Relaxed structures: ZnCrAlS4

One point defect at a time was put into ZnCrAlS4: Cr-on-Al antisite; S vacancy (next to 1 Al, 2 Cr and 1 Zn); Al-on-Zn antisite. The perfect cell has 28 atoms. Its lattice was held, and the atoms relaxed.

ZnCrAlS4 (Imma), spin-polarized, relaxed in r2SCAN:
{"group": "Imma", "cell": {"a": 7.068, "b": 7.08, "c": 10.012}, "sites": [["Al", "4c", 0.25, 0.25, 0.25], ["Cr", "4a", 0, 0, 0], ["S", "8h", 0, 0.0191, 0.2406], ["S", "8i", 0.2316, 0.25, 0.0099], ["Zn", "4e", 0, 0.25, 0.626]]}

ZnCrAlS4 (Imma), spin-polarized, relaxed in PBEsol:
{"group": "Imma", "cell": {"a": 7.008, "b": 7.013, "c": 9.934}, "sites": [["Al", "4c", 0.25, 0.25, 0.25], ["Cr", "4a", 0, 0, 0], ["S", "8h", 0, 0.0177, 0.2391], ["S", "8i", 0.2296, 0.25, 0.0089], ["Zn", "4e", 0, 0.25, 0.6258]]}

ZnCrAlS4 (Imma), spin-polarized, relaxed in r2SCAN+rVV10:
{"group": "Imma", "cell": {"a": 7.046, "b": 7.055, "c": 9.98}, "sites": [["Al", "4c", 0.25, 0.25, 0.25], ["Cr", "4a", 0, 0, 0], ["S", "8h", 0, 0.0187, 0.2407], ["S", "8i", 0.2319, 0.25, 0.0096], ["Zn", "4e", 0, 0.25, 0.626]]}

A neutral Cr-on-Al antisite in ZnCrAlS4 (Imma), 28-atom cell, spin-polarized, relaxed in r2SCAN:
{"group": "P2/m", "cell": {"a": 7.068, "b": 7.08, "c": 10.012, "beta": 90.0}, "sites": [["Al", "1a", 0, 0, 0], ["Al", "1f", 0, 0.5, 0.5], ["Al", "1h", 0.5, 0.5, 0.5], ["Cr", "1d", 0.5, 0, 0], ["Cr", "4o", 0.2502, 0.25, 0.2498], ["S", "2m", 0.0186, 0, 0.24], ["S", "2m", 0.4811, 0, 0.2404], ["S", "2n", 0.0181, 0.5, 0.2597], ["S", "2n", 0.4816, 0.5, 0.2599], ["S", "4o", 0.2496, 0.2308, 0.0096], ["S", "4o", 0.25, 0.269, 0.4907], ["Zn", "2m", 0.2495, 0, 0.6242], ["Zn", "2n", 0.2506, 0.5, 0.8759]]}

A neutral Cr-on-Al antisite in ZnCrAlS4 (Imma), 28-atom cell, spin-polarized, relaxed in PBEsol:
{"group": "P2/m", "cell": {"a": 7.008, "b": 7.013, "c": 9.934, "beta": 90.0}, "sites": [["Al", "1a", 0, 0, 0], ["Al", "1f", 0, 0.5, 0.5], ["Al", "1h", 0.5, 0.5, 0.5], ["Cr", "1d", 0.5, 0, 0], ["Cr", "4o", 0.2507, 0.2499, 0.2494], ["S", "2m", 0.021, 0, 0.2408], ["S", "2m", 0.4797, 0, 0.239], ["S", "2n", 0.0202, 0.5, 0.2582], ["S", "2n", 0.4798, 0.5, 0.2588], ["S", "4o", 0.2502, 0.2674, 0.4891], ["S", "4o", 0.2519, 0.2304, 0.0108], ["Zn", "2m", 0.2498, 0, 0.6249], ["Zn", "2n", 0.2508, 0.5, 0.8764]]}

A neutral Cr-on-Al antisite in ZnCrAlS4 (Imma), 28-atom cell, spin-polarized, relaxed in r2SCAN+rVV10:
{"group": "P2/m", "cell": {"a": 7.046, "b": 7.055, "c": 9.98, "beta": 90.0}, "sites": [["Al", "1a", 0, 0, 0], ["Al", "1f", 0, 0.5, 0.5], ["Al", "1h", 0.5, 0.5, 0.5], ["Cr", "1d", 0.5, 0, 0], ["Cr", "4o", 0.2503, 0.25, 0.2498], ["S", "2m", 0.0184, 0, 0.2402], ["S", "2m", 0.4815, 0, 0.2405], ["S", "2n", 0.0178, 0.5, 0.2594], ["S", "2n", 0.4819, 0.5, 0.2596], ["S", "4o", 0.2497, 0.2311, 0.0095], ["S", "4o", 0.25, 0.2686, 0.4908], ["Zn", "2m", 0.2495, 0, 0.6242], ["Zn", "2n", 0.2506, 0.5, 0.876]]}

A neutral S vacancy (next to 1 Al, 2 Cr and 1 Zn) in ZnCrAlS4 (Imma), 28-atom cell, spin-polarized, relaxed in r2SCAN:
27
Lattice="-7.0678 0 0 0 -7.0797 0 0 0 10.0117" pbc="T T T"
S -1.581 -1.766 0.061
Zn -3.527 -5.305 1.252
S -6.97 -3.376 2.376
Al -1.713 -1.766 2.419
S -6.97 -0.155 2.376
S -3.514 -3.378 2.578
S -3.514 -0.153 2.578
Al -5.278 -1.766 2.748
Zn -7.025 -5.305 3.726
S -1.876 -1.766 4.867
Cr -3.509 -7.076 5.038
Cr -3.509 -3.535 5.038
S -5.154 -1.766 5.034
S -5.143 -5.305 5.087
S -1.874 -5.305 5.113
Zn -0.083 -1.766 6.316
S -3.554 -6.988 7.458
Al -5.233 -5.305 7.485
S -3.554 -3.623 7.458
S -7.062 -6.924 7.598
Al -1.812 -5.305 7.552
S -7.062 -3.686 7.598
Zn -4.568 -1.766 8.952
S -5.391 -5.305 9.889
S -1.575 -5.305 9.954
Cr -7.035 -3.499 9.978
Cr -7.035 -0.032 9.978

A neutral S vacancy (next to 1 Al, 2 Cr and 1 Zn) in ZnCrAlS4 (Imma), 28-atom cell, spin-polarized, relaxed in PBEsol:
27
Lattice="-7.0083 0 0 0 -7.0133 0 0 0 9.9337" pbc="T T T"
S -1.544 -1.749 0.04
Zn -3.484 -5.256 1.24
S -6.91 -3.357 2.341
S -6.91 -0.141 2.341
Al -1.69 -1.749 2.4
S -3.47 -3.36 2.577
S -3.47 -0.138 2.577
Al -5.223 -1.749 2.698
Zn -6.967 -5.256 3.702
S -1.874 -1.749 4.836
Cr -3.481 -7.012 5.002
S -5.083 -5.256 5.037
Cr -3.481 -3.499 5.002
S -5.096 -1.749 4.996
S -1.872 -5.256 5.073
Zn -0.075 -1.749 6.257
S -3.526 -6.95 7.395
Al -5.18 -5.256 7.424
S -3.526 -3.561 7.395
Al -1.807 -5.256 7.495
S -6.996 -6.867 7.554
S -6.996 -3.644 7.554
Zn -4.678 -1.749 8.88
S -5.351 -5.256 9.82
S -1.524 -5.256 9.887
Cr -6.968 -3.459 9.905
Cr -6.968 -0.039 9.905

A neutral S vacancy (next to 1 Al, 2 Cr and 1 Zn) in ZnCrAlS4 (Imma), 28-atom cell, spin-polarized, relaxed in r2SCAN+rVV10:
27
Lattice="-7.0456 0 0 0 -7.0553 0 0 0 9.9796" pbc="T T T"
S -1.592 -1.759 0.05
Zn -3.513 -5.287 1.247
S -6.953 -3.368 2.367
Al -1.711 -1.759 2.409
S -6.953 -0.151 2.367
S -3.504 -3.371 2.569
S -3.504 -0.148 2.569
Al -5.263 -1.759 2.725
Zn -7.007 -5.287 3.714
S -1.868 -1.759 4.851
Cr -3.499 -7.053 5.022
Cr -3.499 -3.521 5.022
S -5.141 -1.759 5.013
S -5.129 -5.287 5.07
S -1.867 -5.287 5.097
Zn -0.079 -1.759 6.292
S -3.54 -6.972 7.441
S -3.54 -3.602 7.441
Al -5.214 -5.287 7.462
Al -1.805 -5.287 7.53
S -7.037 -6.903 7.571
S -7.037 -3.671 7.571
Zn -4.539 -1.759 8.946
S -5.373 -5.287 9.861
S -1.567 -5.287 9.926
Cr -7.011 -3.482 9.945
Cr -7.011 -0.037 9.945

A neutral Al-on-Zn antisite in ZnCrAlS4 (Imma), 28-atom cell, spin-polarized, relaxed in r2SCAN:
28
Lattice="-7.0678 0 0 0 -7.0797 0 0 0 10.0117" pbc="T T T"
Cr 0 -3.52 0.017
Cr 0 -0.019 0.017
S -5.422 -1.77 0.113
S -1.646 -1.77 0.113
Al -3.534 -5.31 1.226
S 0 -3.418 2.429
S 0 -0.122 2.429
S -3.534 -3.439 2.548
Al -5.345 -1.77 2.495
Al -1.723 -1.77 2.495
S -3.534 -0.101 2.548
Zn 0 -5.31 3.794
S -5.166 -1.77 4.876
S -1.902 -1.77 4.876
Cr -3.534 -7.072 5.01
Cr -3.534 -3.548 5.01
S -5.174 -5.31 5.111
S -1.894 -5.31 5.111
Zn 0 -1.77 6.237
S -3.534 -6.947 7.431
S -3.534 -3.673 7.431
Al -5.297 -5.31 7.487
Al -1.77 -5.31 7.487
S 0 -6.942 7.607
S 0 -3.678 7.607
Zn -3.534 -1.77 8.768
S -5.392 -5.31 9.94
S -1.676 -5.31 9.94

A neutral Al-on-Zn antisite in ZnCrAlS4 (Imma), 28-atom cell, spin-polarized, relaxed in PBEsol:
28
Lattice="-7.0083 0 0 0 -7.0133 0 0 0 9.9337" pbc="T T T"
Cr 0 -3.49 0.015
Cr 0 -0.017 0.015
S -5.407 -1.753 0.09
S -1.602 -1.753 0.09
Al -3.504 -5.26 1.234
S 0 -3.396 2.376
S 0 -0.11 2.376
Al -5.301 -1.753 2.474
Al -1.707 -1.753 2.474
S -3.504 -3.401 2.573
S -3.504 -0.106 2.573
Zn 0 -5.26 3.751
S -5.104 -1.753 4.856
S -1.904 -1.753 4.856
Cr -3.504 -7.009 4.971
Cr -3.504 -3.511 4.971
S -5.109 -5.26 5.055
S -1.9 -5.26 5.055
Zn 0 -1.753 6.203
S -3.504 -6.891 7.334
S -3.504 -3.629 7.334
Al -5.258 -5.26 7.431
Al -1.75 -5.26 7.431
S 0 -6.888 7.583
S 0 -3.632 7.583
Zn -3.504 -1.753 8.69
S -5.386 -5.26 9.871
S -1.622 -5.26 9.871

A neutral Al-on-Zn antisite in ZnCrAlS4 (Imma), 28-atom cell, spin-polarized, relaxed in r2SCAN+rVV10:
28
Lattice="-7.0456 0 0 0 -7.0553 0 0 0 9.9796" pbc="T T T"
Cr 0 -3.508 0.016
Cr 0 -0.019 0.016
S -5.403 -1.764 0.11
S -1.643 -1.764 0.11
Al -3.523 -5.291 1.221
S 0 -3.409 2.422
S 0 -0.119 2.422
S -3.523 -3.428 2.542
Al -5.328 -1.764 2.489
Al -1.718 -1.764 2.489
S -3.523 -0.1 2.542
Zn 0 -5.291 3.781
S -5.152 -1.764 4.864
S -1.894 -1.764 4.864
Cr -3.523 -7.047 4.994
Cr -3.523 -3.535 4.994
S -5.159 -5.291 5.091
S -1.886 -5.291 5.091
Zn 0 -1.764 6.218
S -3.523 -6.926 7.407
S -3.523 -3.656 7.407
Al -5.281 -5.291 7.463
Al -1.765 -5.291 7.463
S 0 -6.921 7.581
S 0 -3.662 7.581
Zn -3.523 -1.764 8.741
S -5.376 -5.291 9.907
S -1.669 -5.291 9.907
